Computed properties of FePt2Ni2 (Imm2)

FePt2Ni2 was modelled from CoPt2Ni2 (Imm2; itself made from Ni by substitution) by replacing Co by Fe.

PBEsol: plane-wave DFT (VASP), gave the structure
PET-OMat-S: machine-learned potential, relaxed for itself
r2SCAN+rVV10: meta-GGA DFT (VASP), at the PBEsol geometry

Computing times, on virtual CPUs of a shared server
Method | k-points | One run
PBEsol (VASP) | 14×14×14 | 4 min on 6 CPUs
r2SCAN+rVV10 (VASP) | 14×14×14 | 12 min on 12 CPUs
PET-OMat-S | n/a | under 1 s on 1 CPU
One run is the wall time to compute the 5-atom cell from scratch, at fixed geometry with those k-points, plus any analysis of its bands, orbitals and charges, which differs between methods.

The density of states is a broadened average over interpolated bands, and can be 20% or more from the value at the Fermi level itself. Bulk FePt2Ni2 was computed with parallel spins. At its relaxed geometry under PBEsol, the lower of two antiparallel starts ends within 15 meV per magnetic atom, so the true order is left open.

data_FePt2Ni2
_symmetry_space_group_name_H-M 'Imm2'
_symmetry_Int_Tables_number 44
_cell_length_a 2.647
_cell_length_b 3.606
_cell_length_c 13.266
_cell_angle_alpha 90
_cell_angle_beta 90
_cell_angle_gamma 90
loop_
_atom_site_label
_atom_site_fract_x
_atom_site_fract_y
_atom_site_fract_z
Fe1 0 0 0.8101
Ni1 0 0 0.991
Ni2 0 0 0.4003
Pt1 0 0 0.5889
Pt2 0 0 0.2097

Property | PBEsol | PET-OMat-S | r2SCAN+rVV10
Formation energy (eV/atom) | −0.082 | −0.103 | n/a
Spin moment per atom (μB) | 0.97 | n/a | 1.06
Volume per atom (Å³) | 12.67 | 13.16 | n/a
Bulk modulus (GPa) | n/a | 182 | n/a
Density of states at E_F (states/eV per atom) | 1.14 | n/a | 0.74

It has no band gap in PBEsol, and the states at the Fermi level are mainly Ni d and Pt d.

At 0 K, PET-OMat-S finds no imaginary vibration in a supercell of 40 atoms.